Relaxed structures: HfO2

Films of HfO2 with (001) faces were cut to different thicknesses. Each has the bulk's composition, and bare surfaces. The in-plane lattice was held at the bulk's, and all atoms relaxed.

The (001) surface of HfO2 (P21/c), 10.4 Å film, relaxed in PBEsol (Quantum ESPRESSO) (doubtful: the cells may differ in a second way, such as a distortion that only some of them made, so their differences needn't come from the stated change):
24
Lattice="5.099 0 0 0 5.1744 0 0 0 23.1829" pbc="T T F"
O 3.189 4.095 6.628
O 0.85 1.567 6.907
Hf 4.425 2.831 7.527
Hf 2.04 0.2 7.737
O 0.585 4.114 8.289
O 3.61 1.291 8.64
O 3.317 3.803 9.212
O 1.284 0.982 9.623
Hf 4.785 4.95 10.094
Hf 2.508 2.346 10.447
O 0.926 3.584 10.907
O 4.058 1.267 11.361
O 3.673 3.907 11.822
O 1.706 1.59 12.276
Hf 0.124 2.828 12.736
Hf 2.946 0.225 13.089
O 1.348 4.193 13.56
O 4.414 1.371 13.97
O 4.121 3.883 14.543
O 2.046 1.061 14.894
Hf 0.592 4.975 15.446
Hf 3.306 2.343 15.656
O 1.781 3.608 16.276
O 4.541 1.08 16.555
